YSc3CNS2 (C2/m)

This crystal was derived from Y4CNS2 (P2/m) by replacing 75% of the Y by Sc in an ordered pattern.

How was it computed?
Structure relaxed by r2SCAN in our DFT code. Relaxed separately: PBEsol (our DFT code) and the machine-learned potential PET-OMat-S.

Computing times, on virtual CPUs of a shared Intel Xeon server
Method | k-points | One run
r2SCAN (our DFT code) | 5×5×5 | 93 s on 4 CPUs
r2SCAN (VASP) | 5×5×5 | not given
PBEsol (our DFT code) | 5×5×5 | 3 min on 2 CPUs
r2SCAN+D3(BJ) (our DFT code) | 5×5×5 | 3.3 min on 2 CPUs
HSE06 (our DFT code) | 5×5×5 | 6.3 min on 12 CPUs
HISS (our DFT code) | 5×5×5 | 2.6 min on 16 CPUs
PET-OMat-S | n/a | under 1 s on 1 CPU
One run is the wall time to compute the 16-atom cell from scratch, at fixed geometry with those k-points, plus any analysis of its bands, orbitals and charges, which differs between methods.

The formation energy's elemental references include diamond-cubic C and the S8 molecule. The density of states is a broadened average over interpolated bands, and can be 20% or more from the value at the Fermi level itself.

Where are the atoms?
The crystal is monoclinic (C2/m). Its primitive cell in extended XYZ format, in Å:
16
Lattice="-6.0505 3.4763 0.0105 -6.0505 -3.4763 0.0105 4.0192 0 5.9778" pbc="T T T"
C 0 0 0
C -6.051 0 0.01
N -3.025 -1.738 0.005
N -3.025 1.738 0.005
S -1.016 1.738 2.994
S -1.016 -1.738 2.994
S 2.01 0 2.989
S -4.041 0 2.999
Y 0.008 0 4.725
Y -8.09 0 1.274
Sc -6.086 0 4.77
Sc -1.995 0 1.229
Sc -5.066 -1.735 1.248
Sc -5.066 1.735 1.248
Sc -3.015 -1.735 4.751
Sc -3.015 1.735 4.751

What is known of its stability?
At 0 K, PET-OMat-S finds no imaginary vibration in a supercell of 64 atoms. Its r2SCAN energy of mixing from Y4CNS2 and Sc4CNS2 in the P2/m structure is +41 meV/atom.

What does the calculation predict?
Method | Formation energy (eV/atom) | Volume per atom (Å³) | Bulk modulus (GPa) | Density of states within 0.4 eV of E_F (states/eV per atom)
r2SCAN | −1.854 | 15.74 | n/a | 0.25
PBEsol | −1.700 | 15.26 | n/a | 0.25
PET-OMat-S | −1.617 | 15.81 | 122 | n/a

It has no band gap in r2SCAN, and the states at the Fermi level are mainly Sc d. It has none in HSE06 or HISS either.